Relaxed structures: TiMo

The crystal structure of TiMo was changed from Pmm2 to CsCl type, CuPt type or Cmmm. The composition was held, and the atoms and the lattice relaxed within each structure's symmetry.

TiMo (Pmm2), relaxed in r2SCAN (VASP):
{"group": "Pmm2", "cell": {"a": 3.174, "b": 4.493, "c": 8.991}, "sites": [["Mo", "1a", 0, 0, 0.0037], ["Mo", "1a", 0, 0, 0.4893], ["Mo", "1c", 0.5, 0, 0.2528], ["Mo", "1d", 0.5, 0.5, 0.9997], ["Ti", "1b", 0, 0.5, 0.24], ["Ti", "1b", 0, 0.5, 0.7718], ["Ti", "1c", 0.5, 0, 0.7372], ["Ti", "1d", 0.5, 0.5, 0.5056]]}

TiMo (Pmm2), relaxed in PBE (VASP):
{"group": "Pmm2", "cell": {"a": 3.174, "b": 4.504, "c": 9.008}, "sites": [["Mo", "1a", 0, 0, 0.0034], ["Mo", "1a", 0, 0, 0.4904], ["Mo", "1c", 0.5, 0, 0.2526], ["Mo", "1d", 0.5, 0.5, 0.9994], ["Ti", "1b", 0, 0.5, 0.2403], ["Ti", "1b", 0, 0.5, 0.7699], ["Ti", "1c", 0.5, 0, 0.739], ["Ti", "1d", 0.5, 0.5, 0.5051]]}
